Li14MnCoO9 (P3)

The starting structure is that of Na14Mn2O9 (P3), with the Mn on one of its sites replaced by Co, and Na replaced by Li.

Method
VASP relaxed the atoms and the lattice in PBE+U, with PBE PAW potentials (Li_sv, O, Mn_pv, Co), a 520 eV cutoff, Gaussian smearing of 0.05 eV, U = 3.9 eV on Mn d, U = 3.32 eV on Co d and 5×5×3 k-points along the computed cell's own vectors. r2SCAN was run once at that geometry, with no U, from the same starting spins. The spins are collinear and spin–orbit coupling is left out, so no moment has an orbital part. An atom's moment is the part within a sphere round it, so the atoms' moments needn't add up to the cell's. In a test, such moments on V to Ni lay typically 0.2 to 0.4 μB from measured ordered moments. In a test, a search of spin orders like the one below ended with antiparallel spins for three in four known antiferromagnets, and with parallel ones for seven in eight ferromagnets.

Computing times, on virtual CPUs of a shared Intel Xeon server
Method | k-points | Work | Runs | Total CPU time
PBE+U (VASP) | 5×5×3 | 1 cell of 25 atoms, relaxed | 3 | 53 min
r2SCAN (VASP) | 5×5×3 | 1 cell of 25 atoms, fixed geometry | 1 | 53 min
A total includes any relaxation, mostly from another method's geometry, and further runs for band edges, spin states, other properties or references, whose cells and meshes can differ.

The PBE+U formation energy is against the pure elements, each relaxed by the same method but with no U on Mn or Co. It includes the fitted corrections of Wang et al. (2021) that the Materials Project uses: −0.687 eV for each O, −1.668 eV for each Mn and −1.638 eV for each Co. In a test on known compounds, such values lay typically 0.05 eV per atom from measured enthalpies, and over 0.18 in one case of ten. It doesn't show whether the crystal is stable against other compounds.

Results
Net spin moment of the 25-atom cell: PBE+U gives 8.00 μB, r2SCAN gives 8.00 μB
Formation energy: PBE+U gives −1.999 eV/atom
Volume: PBE+U gives 9.49 Å³ per atom

In PBE+U the state given has parallel spins, and a gap at the computed k-points. Its spins started with sizes of 5 μB on Mn and 4 μB on Co. The crystal was first relaxed from a start with parallel spins, and one other pattern of signs was then tried at that geometry. The first state is the one given. The other had antiparallel spins that don't cancel, with a net moment of 2.00 μB for this cell, and lay within 1 meV per atom of Co or Mn of it, above or below. So small a difference leaves the true order open. The relaxation kept the symmetry of the atoms and their starting spins. Any distortions of under 0.02 Å were then averaged out.

Structure
The crystal is trigonal (P3). Its 25-atom cell in JSON:
{"lattice_angstrom": [[5.8305, 0.0, 0.0], [-2.9153, 5.0494, 0.0], [0.0, 0.0, 8.0558]], "species": ["Li", "Li", "Li", "Li", "Li", "Li", "Li", "Li", "Li", "Li", "Li", "Li", "Li", "Li", "O", "O", "O", "O", "O", "O", "O", "O", "O", "Mn", "Co"], "fractional": [[0.0, 0.0, 0.2548], [0.0, 0.0, 0.7357], [0.0618, 0.3754, 0.5841], [0.6246, 0.6864, 0.5841], [0.3136, 0.9382, 0.5841], [0.9426, 0.6313, 0.4113], [0.3687, 0.3112, 0.4113], [0.6888, 0.0574, 0.4113], [0.6907, 0.6374, 0.0968], [0.3626, 0.0533, 0.0968], [0.9467, 0.3093, 0.0968], [0.2927, 0.355, 0.9078], [0.645, 0.9376, 0.9078], [0.0624, 0.7073, 0.9078], [0.3333, 0.6667, 0.0134], [0.6667, 0.3333, 0.9981], [0.0, 0.0, 0.9998], [0.9819, 0.6703, 0.6577], [0.3297, 0.3116, 0.6577], [0.6884, 0.0181, 0.6577], [0.0266, 0.3353, 0.3401], [0.6647, 0.6914, 0.3401], [0.3086, 0.9734, 0.3401], [0.6667, 0.3333, 0.7491], [0.3333, 0.6667, 0.2557]]}

Spin moments in μB, in the same order of atoms:
PBE+U: 0.00 0.00 0.00 0.00 0.00 0.00 0.00 0.00 0.00 0.00 0.00 0.00 0.00 0.00 0.07 0.05 0.00 0.05 0.05 0.05 0.06 0.06 0.06 4.45 2.60
r2SCAN: 0.00 0.00 0.00 0.00 0.00 0.00 0.00 0.00 0.00 0.00 0.00 0.00 0.00 0.00 0.09 0.08 0.00 0.08 0.08 0.08 0.08 0.08 0.08 4.31 2.53